Relaxed structures: Ge3Si3N8

Biaxial strain was applied to Ge3Si3N8 in the (0001) plane. Positive strain is tensile. The atoms and the rest of the lattice relaxed, so that the only stress is the imposed one.

Ge3Si3N8 (P-6), -2% biaxial strain in the (0001) plane, relaxed in PBEsol (VASP):
{"group": "P-6", "cell": {"a": 7.677, "c": 3.022}, "sites": [["Ge", "3k", 0.1644, 0.7667, 0.5], ["N", "1d", "1/3", "2/3", 0.5], ["N", "1e", "2/3", "1/3", 0], ["N", "3j", 0.0148, 0.7065, 0], ["N", "3k", 0.348, 0.037, 0.5], ["Si", "3j", 0.4127, 0.1693, 0]]}

Ge3Si3N8 (P-6), -1% biaxial strain in the (0001) plane, relaxed in PBEsol (VASP):
{"group": "P-6", "cell": {"a": 7.755, "c": 3.008}, "sites": [["Ge", "3k", 0.1668, 0.7682, 0.5], ["N", "1d", "1/3", "2/3", 0.5], ["N", "1e", "2/3", "1/3", 0], ["N", "3j", 0.0155, 0.7039, 0], ["N", "3k", 0.3464, 0.0378, 0.5], ["Si", "3j", 0.413, 0.1718, 0]]}

Ge3Si3N8 (P-6), +1% biaxial strain in the (0001) plane, relaxed in PBEsol (VASP):
{"group": "P-6", "cell": {"a": 7.912, "c": 2.982}, "sites": [["Ge", "3k", 0.1707, 0.7705, 0.5], ["N", "1d", "1/3", "2/3", 0.5], ["N", "1e", "2/3", "1/3", 0], ["N", "3j", 0.0167, 0.7005, 0], ["N", "3k", 0.3445, 0.0392, 0.5], ["Si", "3j", 0.4137, 0.1758, 0]]}

Ge3Si3N8 (P-6), +2% biaxial strain in the (0001) plane, relaxed in PBEsol (VASP):
{"group": "P-6", "cell": {"a": 7.99, "c": 2.971}, "sites": [["Ge", "3k", 0.1722, 0.7715, 0.5], ["N", "1d", "1/3", "2/3", 0.5], ["N", "1e", "2/3", "1/3", 0], ["N", "3j", 0.0172, 0.6995, 0], ["N", "3k", 0.3439, 0.0399, 0.5], ["Si", "3j", 0.4139, 0.1774, 0]]}

Ge3Si3N8 (P-6), +2% biaxial strain in the (0001) plane, other dimensions held, relaxed in PBEsol (VASP):
{"group": "P-6", "cell": {"a": 7.99, "c": 2.994}, "sites": [["Ge", "3k", 0.1723, 0.7719, 0.5], ["N", "1d", "1/3", "2/3", 0.5], ["N", "1e", "2/3", "1/3", 0], ["N", "3j", 0.018, 0.7001, 0], ["N", "3k", 0.3438, 0.0408, 0.5], ["Si", "3j", 0.4136, 0.1776, 0]]}
